Relaxed structures: TiSnO4

The outermost plane of O on both faces of a (010) film of TiSnO4 was replaced by S or Se. The film has 18 atoms in its cell. They relaxed, at the in-plane lattice that an earlier step gave it.

A (010) film of TiSnO4, about 10 Å thick ({110} on the underlying tetragonal axes), relaxed in PBE (Quantum ESPRESSO):
18
Lattice="3.095 0 0 0 6.7026 0 0 0 22.2229" pbc="T T F"
O 0 0 6.576
O 1.547 2.054 7.507
O 1.547 4.649 7.507
Ti 1.547 0 7.607
Sn 0 3.351 7.838
O 0 0 9.033
O 0 3.351 9.858
Sn 0 0 11.111
O 1.547 1.416 11.111
Ti 1.547 3.351 11.111
O 1.547 5.286 11.111
O 0 3.351 12.365
O 0 0 13.19
Sn 0 3.351 14.385
Ti 1.547 0 14.616
O 1.547 2.054 14.716
O 1.547 4.649 14.716
O 0 0 15.647

A (010) film of TiSnO4, about 10 Å thick ({110} on the underlying tetragonal axes), with S for the outermost O, relaxed in PBE (Quantum ESPRESSO):
18
Lattice="3.095 0 0 0 6.7026 0 0 0 22.0768" pbc="T T F"
S 0 0 5.793
O 1.547 2.041 7.53
O 1.547 4.662 7.53
Ti 1.547 0 7.586
Sn 0 3.351 7.769
O 0 0 8.864
O 0 3.351 9.802
Sn 0 0 11.038
O 1.547 1.374 11.038
Ti 1.547 3.351 11.038
O 1.547 5.329 11.038
O 0 3.351 12.274
O 0 0 13.213
Sn 0 3.351 14.308
Ti 1.547 0 14.491
O 1.547 2.041 14.547
O 1.547 4.662 14.547
S 0 0 16.284

A (010) film of TiSnO4, about 10 Å thick ({110} on the underlying tetragonal axes), with Se for the outermost O, relaxed in PBE (Quantum ESPRESSO):
18
Lattice="3.095 0 0 0 6.7026 0 0 0 22.0768" pbc="T T F"
Se 0 0 5.579
O 1.547 2.034 7.523
O 1.547 4.669 7.523
Ti 1.547 0 7.601
Sn 0 3.351 7.764
O 0 0 8.842
O 0 3.351 9.799
Sn 0 0 11.038
O 1.547 1.371 11.038
Ti 1.547 3.351 11.038
O 1.547 5.331 11.038
O 0 3.351 12.278
O 0 0 13.235
Sn 0 3.351 14.313
Ti 1.547 0 14.476
O 1.547 2.034 14.554
O 1.547 4.669 14.554
Se 0 0 16.498
